Relaxed structures: SiC

In SiC, one Si atom in 16 was replaced by B, P or Ga. All runs used one cell of 32 atoms, in which the atoms and the lattice relaxed.

Ga substituting for Si in SiC (F-43m), 1 in 16, spin-polarized, relaxed in PBE (VASP):
{"group": "I-43m", "cell": {"a": 8.796}, "sites": [["C", "8c", 0.1323, 0.1323, 0.8677], ["C", "24g", 0.1239, 0.1239, 0.3748], ["Ga", "2a", 0, 0, 0], ["Si", "6b", 0, 0, 0.5], ["Si", "24g", 0.0009, 0.2507, 0.7493]]}
